Computed properties of CdSnAsP (P1)

This crystal was modelled from CdSnAs2 (P-4m2) by replacing 50% of the As by P in an ordered pattern, then rearranging the As and P atoms into a pattern of space group P1.

Structure relaxed by r2SCAN in the program VASP. Relaxed separately: PBEsol (VASP) and the machine-learned potential PET-OMat-S.

Computing times, on virtual CPUs of a shared Intel Xeon server
Method | k-points | One run
r2SCAN (VASP) | 5×5×4 | not given
r2SCAN (GPAW) | 5×5×4 | 12 min on 8 CPUs
PBEsol (VASP) | 5×5×4 | not given
HSE06 (VASP) | 6×6×4 | not given
PET-OMat-S | n/a | under 1 s on 1 CPU
One run is the wall time to compute the 16-atom cell from scratch, at fixed geometry with those k-points, plus any analysis of its bands, orbitals and charges, which differs between methods. HSE06 (VASP) takes its exact exchange from every second k-point along each axis.

The formation energy's elemental references include orthorhombic P.

Triclinic, P1 (No. 1), with a = 7.417 Å, b = 7.419 Å, c = 8.362 Å, α = 90.0°, β = 90.0°, γ = 69.1°
As (0.625, 0.624, 0.747), (0.625, 0.623, 0.253), (0.124, 0.125, 0.748), (0.128, 0.631, 0.001)
P (0.129, 0.130, 0.253), (0.625, 0.122, 0.499), (0.624, 0.121, 0.002), (0.123, 0.626, 0.498)
Cd (0.994, 0.013, 0.009), (0.491, 0.491, 0.500), (0.507, 0.488, 0.999), (0.997, 0.997, 0.491)
Sn (0.503, 0.002, 0.750), (0.004, 0.498, 0.254), (0.497, 0.004, 0.251), (0.003, 0.504, 0.746)

Formation energy (eV/atom): r2SCAN gives −0.157, PBEsol gives −0.060, PET-OMat-S gives −0.096
Volume per atom (Å³): r2SCAN gives 26.87, PBEsol gives 26.48, PET-OMat-S gives 27.82
Bulk modulus (GPa): PET-OMat-S gives 48

It has no band gap in r2SCAN.

At 0 K, PET-OMat-S finds no imaginary vibration at the zone centre. In r2SCAN another ordering, of space group C2, lies 3 meV/atom lower.